Relaxed structures: In3AsSb2

One point defect at a time was put into strained In3AsSb2: As vacancy; Sb vacancy; As-on-Sb antisite. The perfect cell has 30 atoms. Its lattice was held, and the atoms relaxed.

In3AsSb2 (Cm), under +2.25% of biaxial strain in the (001) plane, relaxed in PBEsol:
{"group": "Cm", "cell": {"a": 7.725, "b": 13.835, "c": 4.615, "beta": 126.68}, "sites": [["As", "2a", 0.247, 0, 0.7472], ["In", "2a", 0.0195, 0, 0.0201], ["In", "4b", 0.49, 0.158, 0.9899], ["Sb", "4b", 0.2518, 0.3337, 0.7515]]}

A neutral As vacancy in In3AsSb2 (Cm), under +2.25% of biaxial strain in the (001) plane, 30-atom cell, relaxed in PBEsol:
29
Lattice="6.9173 6.9223 -3.0977 -6.9173 6.9223 -3.0977 0 9.2298 6.1954" pbc="T T T"
In -1.868 11.69 -2.74
In 1.868 11.69 -2.74
As 0 6.804 -1.604
Sb -4.614 6.881 -1.558
Sb 4.614 6.881 -1.558
Sb -4.56 11.58 -1.619
Sb 4.56 11.58 -1.619
As 0 16.151 -1.582
As 0 20.761 -1.498
In 0 13.626 -0.541
In 0 4.544 -0.129
In 0 18.427 -0.079
In -4.751 9.264 -0.033
In 4.751 9.264 -0.033
In 0 8.805 0.137
In -4.745 13.823 0.079
In 4.745 13.823 0.079
Sb -2.211 13.838 1.393
Sb 2.211 13.838 1.393
Sb -2.379 9.271 1.581
Sb 2.379 9.271 1.581
Sb -2.254 18.606 1.659
Sb 2.254 18.606 1.659
In -2.2 16.146 3.072
In 2.2 16.146 3.072
In -2.23 11.639 3.184
In 2.23 11.639 3.184
As 0 11.517 4.638
In 0 9.235 6.088

A neutral Sb vacancy in In3AsSb2 (Cm), under +2.25% of biaxial strain in the (001) plane, 30-atom cell, relaxed in PBEsol:
29
Lattice="6.9173 6.9223 -3.0977 -6.9173 6.9223 -3.0977 0 9.2298 6.1954" pbc="T T T"
In -1.827 11.546 -3.287
In 2.218 11.65 -3.059
In 2.136 6.936 -3.044
In -2.221 6.837 -2.908
Sb 4.609 6.985 -1.599
Sb 4.639 11.528 -1.564
As -0.005 16.228 -1.587
Sb -4.647 7.169 -1.458
As 0.061 11.539 -1.474
As 0.031 6.806 -1.428
In -4.855 9.89 -0.182
In -0.019 9.162 -0.09
In 0.012 13.913 -0.133
In -0.057 18.482 -0.117
In -4.777 13.352 -0.001
In 4.634 13.884 -0.014
In 4.647 9.259 0.133
In 0.277 4.503 0.179
Sb -2.415 9.322 1.44
Sb -2.327 13.833 1.505
As 6.859 13.817 1.492
Sb 2.288 18.523 1.523
Sb 2.252 8.979 1.627
Sb 2.279 13.807 1.564
Sb -2.345 18.366 1.591
In 2.145 11.415 3.152
In -2.15 11.548 3.169
As 0.016 11.512 4.73
In 0.077 9.174 6.045

A neutral As-on-Sb antisite in In3AsSb2 (Cm), under +2.25% of biaxial strain in the (001) plane, 30-atom cell, relaxed in PBEsol:
30
Lattice="6.9173 6.9223 -3.0977 -6.9173 6.9223 -3.0977 0 9.2298 6.1954" pbc="T T T"
In -2.188 6.892 -3.027
In 2.19 6.932 -3.038
In -2.312 11.538 -2.963
In 2.169 11.559 -3.036
As -4.629 11.539 -1.558
Sb 4.631 11.541 -1.571
As 0.015 16.181 -1.552
As 0.013 6.901 -1.514
Sb 4.614 6.901 -1.548
Sb -4.615 6.968 -1.545
As -0.041 11.542 -1.537
In -0.002 9.231 -0.126
In 0.018 13.856 -0.135
In -0.018 18.475 -0.115
In 0.1 4.612 -0.044
In -4.725 9.355 -0.002
In -4.725 13.731 -0.018
In 4.711 13.853 0.047
In 4.733 9.232 0.052
Sb 2.302 9.186 1.53
Sb -2.311 9.261 1.529
Sb -2.305 13.834 1.504
Sb 2.303 18.478 1.529
Sb 2.3 13.827 1.555
Sb -2.307 18.462 1.58
In 2.193 11.493 3.174
In -2.158 11.558 3.175
As 0.011 6.906 4.619
As 0.021 11.538 4.706
In 0.012 9.194 6.074
